Hexagonal CuSnAs from first principles

This crystal was built from CuZnAs (P63mc) by replacing Zn by Sn.

Method
The geometry is from r2SCAN (our DFT code, 500 eV cutoff) under symmetry constraints. Values from the hybrid HSE06 (our DFT code), PBEsol (our DFT code) and the machine-learned potential PET-MAD-S 1.6 follow a separate relaxation.

Computing times, on virtual CPUs of a shared AMD EPYC server
Method | k-points | One run
r2SCAN (our DFT code) | 10×10×5 | 53 s on 1 CPU
PBEsol (our DFT code) | 10×10×5 | 44 s on 1 CPU
LAK (VASP) | 10×10×5 | not given
HSEsol (our DFT code) | 8×8×4 | 68 s on 4 CPUs
HSE06 (our DFT code) | 8×8×4 | 72 s on 4 CPUs
PET-MAD-S 1.6 | n/a | under 1 s on 1 CPU
One run is the wall time to compute the 6-atom cell from scratch, at fixed geometry with those k-points, plus any analysis of its bands, orbitals and charges, which differs between methods.

The cell's proportions changed by 44% as it relaxed. A machine-learned potential finds that this structure, once disturbed, distorts and gains at least 38 meV per atom. HSE06 tends to make a metal's bands too wide and its moments too large, so a GGA is often nearer to measurement. The density of states is a broadened average over interpolated bands, and can be 20% or more from the value at the Fermi level itself.

Properties
Property | r2SCAN | HSE06 | PBEsol | PET-MAD-S 1.6
Formation energy (eV/atom) | 0.080 | 0.098 | 0.057 | 0.109
Volume per atom (Å³) | 22.28 | 22.62 | 21.91 | 22.73
Bulk modulus (GPa) | n/a | 55 | 61 | n/a
Density of states at E_F (states/eV per atom) | 0.34 | 0.29 | 0.36 | n/a
Highest phonon at Γ (cm⁻¹) | 220 | 220 | 229 | 223

It has no band gap in r2SCAN, and the states at the Fermi level are mainly As p and Sn p. It has none in HSEsol or HSE06 either.

Stability
At 0 K, r2SCAN finds no imaginary vibration at the zone centre, though PET-MAD-S 1.6 finds a vibration that is very soft or unstable. In r2SCAN it is unstable against its elements.

Structure
The crystal is hexagonal (P63mc). Its primitive cell in extended XYZ format, in Å:
6
Lattice="0 -3.4408 1.9866 0 3.4408 1.9866 -9.7771 0 0" pbc="T T T"
Cu -0.057 0 0
Cu -4.945 0 0
Sn -1.413 1.147 1.987
Sn -6.302 -1.147 1.987
As -4.184 1.147 1.987
As -9.073 -1.147 1.987